Relaxed structures: BN

In a sheet of BN, every B atom was replaced by Al or Ga. Each began in the structure of BN, and the atoms and the in-plane lattice relaxed within its symmetry.

A sheet of AlN, relaxed in PBEsol:
2
Lattice="3.1136 0 0 -1.5568 2.6965 0 0 0 13" pbc="T T F"
Al 0 0 6.5
N 0 1.798 6.5
